Relaxed structures: NiGe

The crystal structure of NiGe was changed from P213 to I4/mmm, zinc blende or wurtzite. The composition was held, and the atoms and the lattice relaxed within each structure's symmetry.

NiGe (P213), relaxed in r2SCAN (VASP):
{"group": "P2_13", "cell": {"a": 4.671}, "sites": [["Ge", "4a", 0.092, 0.592, 0.908], ["Ni", "4a", 0.108, 0.108, 0.108]]}

NiGe (P213), relaxed in BEEF-vdW (VASP):
{"group": "P2_13", "cell": {"a": 4.749}, "sites": [["Ge", "4a", 0.0921, 0.5921, 0.9079], ["Ni", "4a", 0.1063, 0.1063, 0.1063]]}

NiGe (P213), relaxed in LDA (GPAW):
{"group": "P2_13", "cell": {"a": 4.612}, "sites": [["Ge", "4a", 0.0921, 0.5921, 0.9079], ["Ni", "4a", 0.1061, 0.1061, 0.1061]]}

NiGe (I4/mmm), unstable to distortion according to a learned potential, relaxed in r2SCAN (VASP):
{"group": "I4/mmm", "cell": {"a": 2.97, "c": 12.476}, "sites": [["Ge", "4e", 0, 0, 0.3998], ["Ni", "4e", 0, 0, 0.1881]]}

NiGe (I4/mmm), unstable to distortion according to a learned potential, relaxed in PBEsol (VASP):
{"group": "I4/mmm", "cell": {"a": 2.955, "c": 12.5}, "sites": [["Ge", "4e", 0, 0, 0.4002], ["Ni", "4e", 0, 0, 0.1887]]}

NiGe (I4/mmm), unstable to distortion according to a learned potential, relaxed in BEEF-vdW (VASP):
{"group": "I4/mmm", "cell": {"a": 3.026, "c": 12.73}, "sites": [["Ge", "4e", 0, 0, 0.3993], ["Ni", "4e", 0, 0, 0.189]]}

NiGe (I4/mmm), unstable to distortion according to a learned potential, relaxed in LDA (GPAW):
{"group": "I4/mmm", "cell": {"a": 2.928, "c": 12.363}, "sites": [["Ge", "4e", 0, 0, 0.3999], ["Ni", "4e", 0, 0, 0.1887]]}

NiGe (F-43m), unstable to distortion according to a learned potential, relaxed in r2SCAN (VASP):
{"group": "F-43m", "cell": {"a": 5.262}, "sites": [["Ge", "4d", 0.25, 0.25, 0.75], ["Ni", "4a", 0, 0, 0]]}

NiGe (F-43m), unstable to distortion according to a learned potential, relaxed in BEEF-vdW (VASP):
{"group": "F-43m", "cell": {"a": 5.382}, "sites": [["Ge", "4d", 0.25, 0.25, 0.75], ["Ni", "4a", 0, 0, 0]]}

NiGe (F-43m), unstable to distortion according to a learned potential, relaxed in LDA (GPAW):
{"group": "F-43m", "cell": {"a": 5.183}, "sites": [["Ge", "4d", 0.25, 0.25, 0.75], ["Ni", "4a", 0, 0, 0]]}
